Relaxed structures: V2Sn2S7Se

In V2Sn2S7Se, every Sn atom was replaced by Ti or Hf. Each began in the structure of V2Sn2S7Se, and the atoms and the lattice relaxed within its symmetry.

V2Sn2S7Se (P3m1), spin-polarized, unstable to distortion according to a learned potential, relaxed in PBE+D3(BJ):
{"group": "P3m1", "cell": {"a": 3.496, "c": 22.58}, "sites": [["S", "1a", 0, 0, 0.1746], ["S", "1a", 0, 0, 0.4405], ["S", "1a", 0, 0, 0.6973], ["S", "1c", "2/3", "1/3", 0.0531], ["S", "1c", "2/3", "1/3", 0.3109], ["S", "1c", "2/3", "1/3", 0.5768], ["S", "1c", "2/3", "1/3", 0.814], ["Se", "1a", 0, 0, 0.9289], ["Sn", "1b", "1/3", "2/3", 0.2427], ["Sn", "1b", "1/3", "2/3", 0.5087], ["V", "1b", "1/3", "2/3", 0.7551], ["V", "1b", "1/3", "2/3", 0.9975]]}

V2Ti2S7Se (P3m1), held on the lattice of V2Sn2S7Se, spin-polarized, relaxed in PBE+D3(BJ):
{"group": "P3m1", "cell": {"a": 3.499, "c": 22.533}, "sites": [["S", "1a", 0, 0, 0.1875], ["S", "1a", 0, 0, 0.4412], ["S", "1a", 0, 0, 0.691], ["S", "1c", "2/3", "1/3", 0.0594], ["S", "1c", "2/3", "1/3", 0.31], ["S", "1c", "2/3", "1/3", 0.5636], ["S", "1c", "2/3", "1/3", 0.8089], ["Se", "1a", 0, 0, 0.9341], ["Ti", "1b", "1/3", "2/3", 0.2489], ["Ti", "1b", "1/3", "2/3", 0.5024], ["V", "1b", "1/3", "2/3", 0.0033], ["V", "1b", "1/3", "2/3", 0.7497]]}
